Relaxed structures: MgHgZn4Te6

One point defect at a time was put into MgHgZn4Te6: Hg interstitial; Cu interstitial. The perfect cell has 36 atoms. Its lattice was held, and the atoms relaxed.

A neutral Hg interstitial in MgHgZn4Te6 (Cm), 36-atom cell, relaxed in r2SCAN:
37
Lattice="-8.2077 -6.5975 -0.0166 8.2077 -6.5975 0.0166 -2.8695 0 10.1358" pbc="T T T"
Zn 4.315 -8.856 0.642
Zn -3.899 -6.662 0.656
Zn 4.309 -4.453 0.673
Zn 0.68 -10.985 1.092
Zn 0.68 -6.727 1.092
Zn 0.633 -2.259 1.197
Te 0.38 -8.856 2.636
Te -7.761 -6.546 2.57
Te 0.447 -4.569 2.587
Te -3.695 -2.259 3.239
Te -3.594 -6.658 3.279
Te 4.614 -4.457 3.295
Mg -2.073 -8.856 3.95
Mg 6.125 -6.662 3.979
Mg -2.083 -4.452 3.963
Zn 2.216 -8.856 4.525
Zn -5.93 -6.658 4.52
Zn 2.277 -4.456 4.537
Hg -0.45 -2.259 4.526
Te 2.052 -6.656 6.02
Te -6.155 -4.459 6.003
Te -6.053 -8.856 6.102
Te -1.488 -8.856 6.682
Te -9.779 -6.609 6.756
Te -1.571 -4.505 6.773
Zn -0.2 -11.048 7.406
Zn -0.2 -6.664 7.406
Zn -0.23 -2.259 7.471
Hg -3.944 -8.856 8.005
Hg 4.085 -6.658 7.98
Hg -4.123 -4.456 7.963
Te -4.346 -11.052 9.695
Te -4.346 -6.66 9.695
Te -4.331 -2.259 9.704
Te 0.16 -6.665 10.015
Te -8.048 -4.45 9.998
Te -8.089 -8.856 10.068

A neutral Hg interstitial in MgHgZn4Te6 (Cm), 36-atom cell, relaxed in PBEsol:
37
Lattice="-8.143 -6.5477 -0.0177 8.143 -6.5477 0.0177 -2.8453 0 10.0568" pbc="T T T"
Zn 4.29 -8.789 0.64
Zn -3.87 -6.618 0.645
Zn 4.273 -4.413 0.662
Zn 0.686 -10.901 1.079
Zn 0.686 -6.677 1.079
Zn 0.625 -2.242 1.193
Te -7.705 -6.499 2.546
Te 0.391 -8.789 2.611
Te 0.438 -4.532 2.564
Te -3.594 -6.62 3.247
Te -3.659 -2.242 3.219
Te 4.548 -4.411 3.264
Mg -2.053 -8.789 3.92
Mg 6.068 -6.591 3.945
Mg -2.075 -4.44 3.927
Zn 2.2 -8.789 4.498
Zn -5.907 -6.619 4.494
Zn 2.236 -4.412 4.512
Hg -0.441 -2.242 4.491
Te 2.044 -6.603 5.975
Te -6.099 -4.428 5.957
Te -6.004 -8.789 6.065
Te -1.469 -8.789 6.64
Te -9.696 -6.562 6.7
Te -1.553 -4.469 6.718
Zn -0.191 -10.967 7.349
Zn -0.191 -6.612 7.349
Zn -0.226 -2.242 7.404
Hg -3.91 -8.789 7.949
Hg 4.06 -6.607 7.919
Hg -4.083 -4.424 7.901
Te -4.307 -10.971 9.623
Te -4.307 -6.607 9.623
Te -4.29 -2.242 9.623
Te 0.172 -6.614 9.936
Te -7.97 -4.417 9.919
Te -8.03 -8.789 9.982

A neutral Cu interstitial in MgHgZn4Te6 (Cm), 36-atom cell, relaxed in r2SCAN:
37
Lattice="-8.2077 -6.5975 -0.0166 8.2077 -6.5975 0.0166 -2.8695 0 10.1358" pbc="T T T"
Zn 4.378 -8.778 0.615
Zn -3.83 -6.616 0.598
Zn 4.417 -4.398 0.559
Zn 0.594 -10.996 1.136
Zn 0.75 -6.579 1.072
Zn 0.75 -2.218 1.072
Te 0.491 -8.774 2.55
Te -7.717 -6.62 2.533
Te 0.51 -4.398 2.546
Te -3.495 -10.996 3.174
Te -3.522 -6.589 3.209
Te -3.522 -2.208 3.209
Mg -1.956 -4.398 3.837
Mg -1.971 -8.79 3.858
Mg 6.236 -6.604 3.875
Zn 2.327 -8.811 4.423
Zn -5.88 -6.583 4.407
Zn 2.361 -4.398 4.416
Te -6.122 -8.792 5.857
Te 2.086 -6.602 5.874
Te -6.163 -4.398 5.862
Te -1.46 -8.78 6.596
Te -9.668 -6.614 6.58
Te -1.372 -4.398 6.572
Zn -0.202 -10.996 7.261
Zn -0.128 -6.615 7.313
Zn -0.128 -2.181 7.313
Hg -3.937 -4.398 7.64
Hg -4.043 -8.813 7.741
Hg 4.164 -6.582 7.758
Te -4.267 -10.996 9.552
Te -4.251 -6.646 9.649
Te -4.251 -2.151 9.649
Cu -5.474 -4.398 9.836
Te -7.993 -8.797 9.925
Te 0.214 -6.598 9.942
Te -8.094 -4.398 9.895

A neutral Cu interstitial in MgHgZn4Te6 (Cm), 36-atom cell, relaxed in PBEsol:
37
Lattice="-8.143 -6.5477 -0.0177 8.143 -6.5477 0.0177 -2.8453 0 10.0568" pbc="T T T"
Zn 4.344 -8.724 0.606
Zn -3.799 -6.554 0.589
Zn 4.388 -4.365 0.553
Zn 0.762 -6.531 1.049
Zn 0.762 -2.199 1.049
Zn 0.596 -10.913 1.122
Te 0.496 -8.705 2.52
Te -7.647 -6.573 2.502
Te 0.508 -4.365 2.504
Te -3.479 -10.913 3.143
Te -3.509 -6.545 3.18
Te -3.509 -2.186 3.18
Mg -1.951 -8.725 3.827
Mg 6.192 -6.553 3.844
Mg -1.946 -4.365 3.789
Zn 2.302 -8.748 4.4
Zn -5.841 -6.53 4.382
Zn 2.331 -4.365 4.374
Te -6.083 -8.731 5.807
Te 2.06 -6.547 5.824
Te -6.088 -4.365 5.843
Te -9.591 -6.563 6.536
Te -1.384 -4.365 6.529
Te -1.448 -8.716 6.554
Zn -0.193 -10.913 7.203
Zn -0.135 -6.56 7.257
Zn -0.135 -2.171 7.257
Hg -3.909 -4.365 7.633
Hg -4.02 -8.751 7.673
Hg 4.123 -6.528 7.69
Te -4.228 -10.913 9.469
Te -4.203 -6.595 9.555
Te -4.203 -2.135 9.555
Te -7.91 -8.727 9.84
Te -8.036 -4.365 9.811
Cu -5.433 -4.365 9.849
Te 0.233 -6.551 9.858
